SrLaFe2O6 (Fm-3m)

This crystal was built from SrFeO3 (Pm-3m) by replacing 50% of the Sr by La in an ordered pattern.

Method
The geometry is from r2SCAN (our DFT code, 500 eV cutoff) under symmetry constraints. Values from the hybrid HSE06 (our DFT code) follow a separate relaxation.

Computing times, on virtual CPUs of a shared AMD EPYC server
Method | k-points | One run
r2SCAN (our DFT code) | 8×8×8 | 62 s on 1 CPU
r2SCAN (VASP) | 8×8×8 | not given
r2SCAN+SOC (VASP) | 8×8×8 | not given
r2SCAN+rVV10 (our DFT code) | 8×8×8 | 37 s on 1 CPU
MS-PBEl (VASP) | 8×8×8 | not given
M06-SX (VASP) | 5×5×5 | not given
HSE06 (our DFT code) | 8×8×8 | 69 s on 16 CPUs
PBEsol+DMFT (w2dynamics) | 14×14×14 | not given
One run is the wall time to compute the 10-atom cell from scratch, at fixed geometry with those k-points, plus any analysis of its bands, orbitals and charges, which differs between methods. DMFT's k-points and times are for primitive cells, which can have fewer atoms, and one run covers its bands and all the iterations of its loop.

A machine-learned potential finds that this structure, once disturbed, distorts and gains at least 21 meV per atom. r2SCAN tends to overstate a metal's moments. HSE06 tends to make a metal's bands too wide and its moments too large, so a GGA is often nearer to measurement. Bulk SrLaFe2O6 was computed with parallel spins. At its relaxed geometry under PBEsol, the lower of two antiparallel starts ends about 175 meV per magnetic atom higher, and no other order was tried. That test may not hold for r2SCAN, which finds much larger moments.

Structure
data_SrLaFe2O6
_symmetry_space_group_name_H-M 'Fm-3m'
_symmetry_Int_Tables_number 225
_cell_length_a 7.717
_cell_length_b 7.717
_cell_length_c 7.717
_cell_angle_alpha 90
_cell_angle_beta 90
_cell_angle_gamma 90
loop_
_atom_site_label
_atom_site_fract_x
_atom_site_fract_y
_atom_site_fract_z
O1 0 0.25 0.25
Fe1 0.25 0.25 0.25
La1 0 0 0
Sr1 0 0 0.5

Properties
Formation energy (eV/atom): r2SCAN gives −2.522, HSE06 gives −2.360
Spin moment per atom (μB): r2SCAN gives 0.82, HSE06 gives 0.90
Volume per atom (Å³): r2SCAN gives 11.49, HSE06 gives 11.63
Bulk modulus (GPa): HSE06 gives 184

It has no band gap in r2SCAN, and the states at the Fermi level are mainly Fe d and O p. It has none in HSE06 either. The machine-learned potential SevenNet-l3i5 disagrees on the bulk modulus, giving 106 GPa. LDA in the program GPAW has no result, as it didn't converge within the allowed steps. Dynamical mean-field theory (PBEsol+DMFT in w2dynamics; U = 7.2 eV and J = 0.82 eV on Fe d; a static U of 8 eV on O p; no 4f states) describes the paramagnet at 600 K. Such results depend on U and J, and some true Mott insulators stay metals. The paramagnet is a bad metal, in which d electrons of Fe scatter too strongly to form quasiparticles, so it has no mass enhancement. It has unscreened d moments of up to 4.1 μB.

Experiment
A sample of this composition has been made, with a cell that fits R-3c (Łańcucki et al., 2019).

Stability
At 0 K, r2SCAN finds it unstable, with imaginary vibration at the zone centre (down to 116i cm⁻¹).